Relaxed structures: W3MoSe4Te4

In W3MoSe4Te4, one W atom in 6 (next to 4 Se, 2 Te and 2 W) was replaced by Sb or Ta. All runs used one cell of 24 atoms, in which the atoms and the lattice relaxed.

Sb substituting for W (next to 4 Se, 2 Te and 2 W) in W3MoSe4Te4 (Pm), 1 in 6, relaxed in r2SCAN+rVV10:
24
Lattice="0 7.002 0 -6.2097 -3.501 0.481 -1.2298 -3.501 13.9291" pbc="T T T"
W -3.214 2.092 0.337
W -3.214 4.91 0.337
W -5.693 3.501 0.546
Te -1.804 0 1.775
Se -4.885 -1.788 2.129
Se -4.885 1.788 2.129
Te -1.824 3.501 2.168
Te -2.97 -1.747 5.214
Te -2.97 1.747 5.214
Se -5.962 -3.501 6.253
Se -5.961 0 6.271
Mo -1.129 -1.745 7.227
W -3.442 0 7.221
Mo -1.129 1.745 7.227
W -3.436 3.501 7.204
Te -4.787 -1.762 8.963
Se -1.657 0 8.985
Te -4.787 1.762 8.963
Se -1.669 3.501 8.972
Te -5.458 0 12.23
Te -5.253 -3.501 12.528
Se -2.384 -1.901 12.643
Se -2.384 1.901 12.643
Sb -7.373 -3.501 14.337

Sb substituting for W (next to 4 Se, 2 Te and 2 W) in W3MoSe4Te4 (Pm), 1 in 6, relaxed in rVV10:
24
Lattice="0 7.132 0 -6.3159 -3.566 0.5002 -1.2994 -3.566 13.8556" pbc="T T T"
W -3.262 2.134 0.375
W -3.262 4.998 0.375
W -5.78 3.566 0.589
Te -1.832 0 1.817
Se -4.964 -1.818 2.179
Se -4.964 1.818 2.179
Te -1.831 3.566 2.21
Te -3.056 -1.78 5.152
Te -3.056 1.78 5.152
Se -6.098 -3.566 6.214
Se -6.099 0 6.233
Mo -1.181 -1.776 7.196
W -3.526 0 7.19
Mo -1.181 1.776 7.196
W -3.518 3.566 7.172
Te -4.891 -1.795 8.954
Se -1.712 0 8.986
Te -4.891 1.795 8.954
Se -1.724 3.566 8.97
Te -5.596 0 12.158
Te -5.36 -3.566 12.418
Se -2.491 -1.97 12.535
Se -2.491 1.97 12.535
Sb -7.557 -3.566 14.185

Ta substituting for W (next to 4 Se, 2 Te and 2 W) in W3MoSe4Te4 (Pm), 1 in 6, relaxed in r2SCAN+rVV10:
24
Lattice="0 6.8128 0 -6.1271 -3.4064 0.3487 -0.9133 -3.4064 14.0286" pbc="T T T"
Ta -5.746 0 0.462
W -5.72 3.406 0.46
Te -1.901 0 1.749
Te -1.943 3.406 1.805
Se -5.024 -1.729 2.208
Se -5.024 1.729 2.208
Te -2.606 -1.702 5.167
Te -2.606 1.702 5.167
Se -5.593 -3.406 6.162
Se -5.593 0 6.163
W -3.132 0 7.188
W -3.133 3.406 7.186
Mo -0.862 -1.701 7.256
Mo -0.862 1.701 7.256
Te -4.501 -1.703 8.925
Te -4.501 1.703 8.925
Se -1.429 0 9.027
Se -1.429 3.406 9.025
Te -5.061 -3.406 12.235
Te -5.101 0 12.25
Se -2.062 -1.718 12.901
Se -2.062 1.718 12.901
W -4.38 -5.121 14.219
W -4.38 -1.692 14.219

Ta substituting for W (next to 4 Se, 2 Te and 2 W) in W3MoSe4Te4 (Pm), 1 in 6, relaxed in rVV10:
24
Lattice="0 6.9161 0 -6.2196 -3.458 0.3632 -0.9613 -3.458 14.0138" pbc="T T T"
Ta -5.85 0 0.487
W -5.82 3.458 0.484
Te -1.943 0 1.785
Te -1.986 3.458 1.839
Se -5.115 -1.753 2.267
Se -5.115 1.753 2.267
Te -2.646 -1.728 5.122
Te -2.646 1.728 5.122
Se -5.683 -3.458 6.137
Se -5.682 0 6.137
W -3.177 0 7.177
W -3.178 3.458 7.175
Mo -0.878 -1.728 7.25
Mo -0.878 1.728 7.25
Te -4.564 -1.729 8.948
Te -4.564 1.729 8.948
Se -1.453 0 9.053
Se -1.455 3.458 9.051
Te -5.196 -3.458 12.202
Te -5.23 0 12.216
Se -2.143 -1.744 12.856
Se -2.143 1.744 12.856
W -4.5 -5.198 14.216
W -4.5 -1.719 14.216
